Monoclinic Be5CdO6 from first principles

Be5CdO6 was derived from Be5ZnO6 (Cm; itself made from BeO by substitution) by replacing Zn by Cd.

LDA: plane-wave DFT, gave the structure
HSEsol: hybrid DFT, at the LDA geometry
MACE-MPA-0: machine-learned potential, relaxed for itself
r2SCAN: meta-GGA DFT, at the LDA geometry

Computing times, on virtual CPUs of a shared Intel Xeon (Granite Rapids) server
Method | k-points | One run
LDA | 9×9×4 | 77 s on 1 CPU
r2SCAN | 9×9×4 | 54 s on 1 CPU
HSEsol | 5×5×2 | 93 s on 1 CPU
MACE-MPA-0 | n/a | under 1 s on 1 CPU
One run is the wall time to compute the 12-atom cell from scratch, at fixed geometry with those k-points, plus any analysis of its bands, orbitals and charges, which differs between methods.

{"space_group": "Cm (No. 8)", "abc_angstrom": [9.926, 2.741, 7.614], "angles": [90, 110.77, 90], "sites": [["Be", "2a", 0.4361, 0, 0.9074], ["Be", "2a", 0.4145, 0, 0.2562], ["Be", "2a", 0.1259, 0, 0.1855], ["Be", "2a", 0.0473, 0, 0.7152], ["Be", "2a", 0.7268, 0, 0.9635], ["O", "2a", 0.32, 0, 0.0121], ["O", "2a", 0.2867, 0, 0.3367], ["O", "2a", 0.0136, 0, 0.3001], ["O", "2a", 0.9202, 0, 0.7825], ["O", "2a", 0.6232, 0, 0.7233], ["O", "2a", 0.6017, 0, 0.0562], ["Cd", "2a", 0.7292, 0, 0.5165]]}

Cd has 4 O at 2.15 to 2.23 Å.

At 0 K, MACE-MPA-0 finds no imaginary vibration in a supercell of 48 atoms.

Property | Method and value
Band gap (eV) | LDA gives 2.47, HSEsol gives 4.10, r2SCAN gives 3.08
Formation energy (eV/atom) | LDA gives −2.623
Volume per atom (Å³) | LDA gives 8.07, MACE-MPA-0 gives 8.95
Bulk modulus (GPa) | MACE-MPA-0 gives 116
Harmonic-mean electron mass (m_e) | LDA gives 0.587

In LDA the gap is indirect; the valence edge is mainly O p; the conduction edge is mainly Cd s, O s and O p.